Relaxed structures: Pt2CuAl

In Pt2CuAl, every Cu atom was replaced by Co, Ni, Rh or Au. Each began in the structure of Pt2CuAl, and the atoms and the lattice relaxed within its symmetry.

Pt2CuAl (P4/mmm), relaxed in optB86b-vdW (VASP):
{"group": "P4/mmm", "cell": {"a": 3.982, "c": 3.507}, "sites": [["Al", "1c", 0.5, 0.5, 0], ["Cu", "1a", 0, 0, 0], ["Pt", "2e", 0, 0.5, 0.5]]}

Pt2CuAl (P4/mmm), relaxed in HSE12 (our DFT code):
{"group": "P4/mmm", "cell": {"a": 3.981, "c": 3.463}, "sites": [["Al", "1c", 0.5, 0.5, 0], ["Cu", "1a", 0, 0, 0], ["Pt", "2e", 0, 0.5, 0.5]]}

Pt2CuAl (P4/mmm), relaxed in optB88-vdW (SIESTA):
{"group": "P4/mmm", "cell": {"a": 4.019, "c": 3.529}, "sites": [["Al", "1c", 0.5, 0.5, 0], ["Cu", "1a", 0, 0, 0], ["Pt", "2e", 0, 0.5, 0.5]]}

Pt2CoAl (P4/mmm), spin-polarized, relaxed in optB86b-vdW (VASP):
{"group": "P4/mmm", "cell": {"a": 3.882, "c": 3.643}, "sites": [["Al", "1c", 0.5, 0.5, 0], ["Co", "1a", 0, 0, 0], ["Pt", "2e", 0, 0.5, 0.5]]}

Pt2CoAl (P4/mmm), spin-polarized, relaxed in optPBE-vdW (VASP):
{"group": "P4/mmm", "cell": {"a": 3.924, "c": 3.666}, "sites": [["Al", "1c", 0.5, 0.5, 0], ["Co", "1a", 0, 0, 0], ["Pt", "2e", 0, 0.5, 0.5]]}

Pt2CoAl (P4/mmm), spin-polarized, relaxed in r2SCAN+rVV10 (our DFT code):
{"group": "P4/mmm", "cell": {"a": 3.907, "c": 3.594}, "sites": [["Al", "1c", 0.5, 0.5, 0], ["Co", "1a", 0, 0, 0], ["Pt", "2e", 0, 0.5, 0.5]]}

Pt2CoAl (P4/mmm), spin-polarized, relaxed in HSE12 (our DFT code):
{"group": "P4/mmm", "cell": {"a": 3.973, "c": 3.544}, "sites": [["Al", "1c", 0.5, 0.5, 0], ["Co", "1a", 0, 0, 0], ["Pt", "2e", 0, 0.5, 0.5]]}

Pt2CoAl (P4/mmm), spin-polarized, relaxed in HSE06 (our DFT code):
{"group": "P4/mmm", "cell": {"a": 3.969, "c": 3.552}, "sites": [["Al", "1c", 0.5, 0.5, 0], ["Co", "1a", 0, 0, 0], ["Pt", "2e", 0, 0.5, 0.5]]}

Pt2NiAl (P4/mmm), relaxed in PBEsol (our DFT code):
{"group": "P4/mmm", "cell": {"a": 3.863, "c": 3.579}, "sites": [["Al", "1c", 0.5, 0.5, 0], ["Ni", "1a", 0, 0, 0], ["Pt", "2e", 0, 0.5, 0.5]]}

Pt2NiAl (P4/mmm), relaxed in optB86b-vdW (VASP):
{"group": "P4/mmm", "cell": {"a": 3.897, "c": 3.588}, "sites": [["Al", "1c", 0.5, 0.5, 0], ["Ni", "1a", 0, 0, 0], ["Pt", "2e", 0, 0.5, 0.5]]}

Pt2NiAl (P4/mmm), relaxed in optPBE-vdW (VASP):
{"group": "P4/mmm", "cell": {"a": 3.937, "c": 3.613}, "sites": [["Al", "1c", 0.5, 0.5, 0], ["Ni", "1a", 0, 0, 0], ["Pt", "2e", 0, 0.5, 0.5]]}

Pt2NiAl (P4/mmm), relaxed in r2SCAN+rVV10 (our DFT code):
{"group": "P4/mmm", "cell": {"a": 3.875, "c": 3.561}, "sites": [["Al", "1c", 0.5, 0.5, 0], ["Ni", "1a", 0, 0, 0], ["Pt", "2e", 0, 0.5, 0.5]]}

Pt2NiAl (P4/mmm), relaxed in HSE12 (our DFT code):
{"group": "P4/mmm", "cell": {"a": 3.871, "c": 3.563}, "sites": [["Al", "1c", 0.5, 0.5, 0], ["Ni", "1a", 0, 0, 0], ["Pt", "2e", 0, 0.5, 0.5]]}

Pt2NiAl (P4/mmm), relaxed in HSE06 (our DFT code):
{"group": "P4/mmm", "cell": {"a": 3.875, "c": 3.571}, "sites": [["Al", "1c", 0.5, 0.5, 0], ["Ni", "1a", 0, 0, 0], ["Pt", "2e", 0, 0.5, 0.5]]}

Pt2RhAl (P4/mmm), relaxed in PBEsol (our DFT code):
{"group": "P4/mmm", "cell": {"a": 3.815, "c": 3.895}, "sites": [["Al", "1c", 0.5, 0.5, 0], ["Pt", "2e", 0, 0.5, 0.5], ["Rh", "1a", 0, 0, 0]]}

Pt2RhAl (P4/mmm), relaxed in optB86b-vdW (VASP):
{"group": "P4/mmm", "cell": {"a": 3.843, "c": 3.915}, "sites": [["Al", "1c", 0.5, 0.5, 0], ["Pt", "2e", 0, 0.5, 0.5], ["Rh", "1a", 0, 0, 0]]}

Pt2RhAl (P4/mmm), relaxed in optPBE-vdW (VASP):
{"group": "P4/mmm", "cell": {"a": 3.878, "c": 3.951}, "sites": [["Al", "1c", 0.5, 0.5, 0], ["Pt", "2e", 0, 0.5, 0.5], ["Rh", "1a", 0, 0, 0]]}

Pt2RhAl (P4/mmm), relaxed in r2SCAN+rVV10 (our DFT code):
{"group": "P4/mmm", "cell": {"a": 3.822, "c": 3.898}, "sites": [["Al", "1c", 0.5, 0.5, 0], ["Pt", "2e", 0, 0.5, 0.5], ["Rh", "1a", 0, 0, 0]]}

Pt2RhAl (P4/mmm), relaxed in HSE12 (our DFT code):
{"group": "P4/mmm", "cell": {"a": 3.809, "c": 3.896}, "sites": [["Al", "1c", 0.5, 0.5, 0], ["Pt", "2e", 0, 0.5, 0.5], ["Rh", "1a", 0, 0, 0]]}

Pt2RhAl (P4/mmm), relaxed in HSE06 (our DFT code):
{"group": "P4/mmm", "cell": {"a": 3.814, "c": 3.904}, "sites": [["Al", "1c", 0.5, 0.5, 0], ["Pt", "2e", 0, 0.5, 0.5], ["Rh", "1a", 0, 0, 0]]}

Pt2AuAl (P4/mmm), unstable to distortion according to a learned potential, relaxed in r2SCAN (our DFT code):
{"group": "P4/mmm", "cell": {"a": 3.997, "c": 3.824}, "sites": [["Al", "1c", 0.5, 0.5, 0], ["Au", "1a", 0, 0, 0], ["Pt", "2e", 0, 0.5, 0.5]]}

Pt2AuAl (P4/mmm), unstable to distortion according to a learned potential, relaxed in PBEsol (our DFT code):
{"group": "P4/mmm", "cell": {"a": 3.975, "c": 3.815}, "sites": [["Al", "1c", 0.5, 0.5, 0], ["Au", "1a", 0, 0, 0], ["Pt", "2e", 0, 0.5, 0.5]]}

Pt2AuAl (P4/mmm), unstable to distortion according to a learned potential, relaxed in optB86b-vdW (VASP):
{"group": "P4/mmm", "cell": {"a": 4.008, "c": 3.834}, "sites": [["Al", "1c", 0.5, 0.5, 0], ["Au", "1a", 0, 0, 0], ["Pt", "2e", 0, 0.5, 0.5]]}

Pt2AuAl (P4/mmm), unstable to distortion according to a learned potential, relaxed in optPBE-vdW (VASP):
{"group": "P4/mmm", "cell": {"a": 4.053, "c": 3.862}, "sites": [["Al", "1c", 0.5, 0.5, 0], ["Au", "1a", 0, 0, 0], ["Pt", "2e", 0, 0.5, 0.5]]}

Pt2AuAl (P4/mmm), unstable to distortion according to a learned potential, relaxed in r2SCAN+rVV10 (our DFT code):
{"group": "P4/mmm", "cell": {"a": 3.983, "c": 3.815}, "sites": [["Al", "1c", 0.5, 0.5, 0], ["Au", "1a", 0, 0, 0], ["Pt", "2e", 0, 0.5, 0.5]]}

Pt2AuAl (P4/mmm), unstable to distortion according to a learned potential, relaxed in HSE12 (our DFT code):
{"group": "P4/mmm", "cell": {"a": 4.001, "c": 3.794}, "sites": [["Al", "1c", 0.5, 0.5, 0], ["Au", "1a", 0, 0, 0], ["Pt", "2e", 0, 0.5, 0.5]]}

Pt2AuAl (P4/mmm), unstable to distortion according to a learned potential, relaxed in HSE06 (our DFT code):
{"group": "P4/mmm", "cell": {"a": 4.002, "c": 3.803}, "sites": [["Al", "1c", 0.5, 0.5, 0], ["Au", "1a", 0, 0, 0], ["Pt", "2e", 0, 0.5, 0.5]]}

Pt2AuAl (P4/mmm), unstable to distortion according to a learned potential, relaxed in optB88-vdW (SIESTA):
{"group": "P4/mmm", "cell": {"a": 4.054, "c": 3.857}, "sites": [["Al", "1c", 0.5, 0.5, 0], ["Au", "1a", 0, 0, 0], ["Pt", "2e", 0, 0.5, 0.5]]}

Pt2AuAl (P4/mmm), held on the lattice of Pt2CuAl, relaxed in r2SCAN (our DFT code):
{"group": "P4/mmm", "cell": {"a": 3.971, "c": 3.488}, "sites": [["Al", "1c", 0.5, 0.5, 0], ["Au", "1a", 0, 0, 0], ["Pt", "2e", 0, 0.5, 0.5]]}

Pt2AuAl (P4/mmm), held on the lattice of Pt2CuAl, relaxed in PBEsol (our DFT code):
{"group": "P4/mmm", "cell": {"a": 3.943, "c": 3.501}, "sites": [["Al", "1c", 0.5, 0.5, 0], ["Au", "1a", 0, 0, 0], ["Pt", "2e", 0, 0.5, 0.5]]}

Pt2AuAl (P4/mmm), held on the lattice of Pt2CuAl, relaxed in optB86b-vdW (VASP):
{"group": "P4/mmm", "cell": {"a": 3.982, "c": 3.507}, "sites": [["Al", "1c", 0.5, 0.5, 0], ["Au", "1a", 0, 0, 0], ["Pt", "2e", 0, 0.5, 0.5]]}

Pt2AuAl (P4/mmm), held on the lattice of Pt2CuAl, relaxed in optPBE-vdW (VASP):
{"group": "P4/mmm", "cell": {"a": 4.023, "c": 3.532}, "sites": [["Al", "1c", 0.5, 0.5, 0], ["Au", "1a", 0, 0, 0], ["Pt", "2e", 0, 0.5, 0.5]]}

Pt2AuAl (P4/mmm), held on the lattice of Pt2CuAl, relaxed in r2SCAN+rVV10 (our DFT code):
{"group": "P4/mmm", "cell": {"a": 3.959, "c": 3.479}, "sites": [["Al", "1c", 0.5, 0.5, 0], ["Au", "1a", 0, 0, 0], ["Pt", "2e", 0, 0.5, 0.5]]}

Pt2AuAl (P4/mmm), held on the lattice of Pt2CuAl, relaxed in HSE12 (our DFT code):
{"group": "P4/mmm", "cell": {"a": 3.981, "c": 3.463}, "sites": [["Al", "1c", 0.5, 0.5, 0], ["Au", "1a", 0, 0, 0], ["Pt", "2e", 0, 0.5, 0.5]]}

Pt2AuAl (P4/mmm), held on the lattice of Pt2CuAl, relaxed in HSE06 (our DFT code):
{"group": "P4/mmm", "cell": {"a": 3.981, "c": 3.475}, "sites": [["Al", "1c", 0.5, 0.5, 0], ["Au", "1a", 0, 0, 0], ["Pt", "2e", 0, 0.5, 0.5]]}
